Crystal record: Al2PTaO8 (Cmmm)

Al2PTaO8 was modelled from Al2BiSbO8 (Cmmm) by replacing Bi by P, then replacing Sb by Ta.

The geometry is from r2SCAN (our DFT code, 500 eV cutoff) under symmetry constraints. Single-point runs followed with the hybrid HSE06 (VASP) and RPA@r2SCAN (VASP). Values from PBEsol (our DFT code) follow a separate relaxation.

Computing times, on virtual CPUs of a shared AMD EPYC server
Method | k-points | One run
r2SCAN (our DFT code) | 6×6×5 | 31 s on 1 CPU
PBEsol (our DFT code) | 6×6×5 | 27 s on 1 CPU
TASK (VASP) | 6×6×5 | not given
r2SCAN+D3(BJ) (our DFT code) | 6×6×5 | 17 s on 1 CPU
HSE06 (VASP) | 3×3×3 | not given
M06-SX (VASP) | 3×3×3 | not given
RPA@r2SCAN (VASP) | n/a | not given
HSE06+BSE (VASP) | 9×9×7 | not given
One run is the wall time to compute the 12-atom cell from scratch, at fixed geometry with those k-points, plus any analysis of its bands, orbitals and charges, which differs between methods. The time of a method with +BSE in its name includes its semilocal bands and screening, but not the run whose gap it borrows. The RPA's time for a cell covers about twenty starts of its program, on the primitive cell and several k-meshes, which count as one run.

A machine-learned potential finds that this structure, once disturbed, distorts and gains at least 6 meV per atom. The formation energy's elemental references include orthorhombic P. The RPA's numerical error is about 5 meV per atom in a crystal with a clear gap and 15 in one without, or at times three times that, so it doesn't resolve smaller differences.

Orthorhombic, Cmmm (No. 65), with a = 6.122 Å, b = 6.239 Å, c = 5.735 Å
O 4g (0.284, 0, 0), 4h (0.314, 0, 1/2), 8n (0, 0.189, 0.220)
Al 4l (0, 1/2, 0.238)
Ta 2d (0, 0, 1/2)
P 2a (0, 0, 0)

Ta has 6 O at 1.92 to 1.99 Å; Al has 6 O at 1.89 to 1.95 Å; P has 6 O at 1.72 to 1.74 Å.

At 0 K, r2SCAN finds it unstable, with imaginary vibration at the zone centre (down to 116i cm⁻¹).

Band gap (eV): r2SCAN gives 1.95, HSE06 gives 3.12, PBEsol gives 1.38
Formation energy (eV/atom): r2SCAN gives −2.786, PBEsol gives −2.637, RPA@r2SCAN gives −2.797
Volume per atom (Å³): r2SCAN gives 9.13, PBEsol gives 9.16
Bulk modulus (GPa): PBEsol gives 238
Harmonic-mean hole mass (m_e): r2SCAN gives 1.86, PBEsol gives 1.84
Long-wavelength refractive index: r2SCAN gives 1.99, PBEsol gives 2.09
Shear modulus (GPa): PBEsol gives 146

In r2SCAN the gap is nearly direct; the valence edge is mainly O p; the conduction edge is mainly Ta d. Excitons were added by the Bethe-Salpeter equation (HSE06+BSE, in VASP), on r2SCAN bands moved rigidly to the gap of HSE06. In tests, such excitons' binding energies lay 10 to 90% above those of published calculations. The ions are held still. In a polar crystal their screening weakens the real binding, at times severalfold if it is well under 1 eV. In HSE06+BSE, the lowest direct exciton's binding energy is 0.72 eV. The binding energy counts from the smallest direct gap, and that exciton is dark or weak.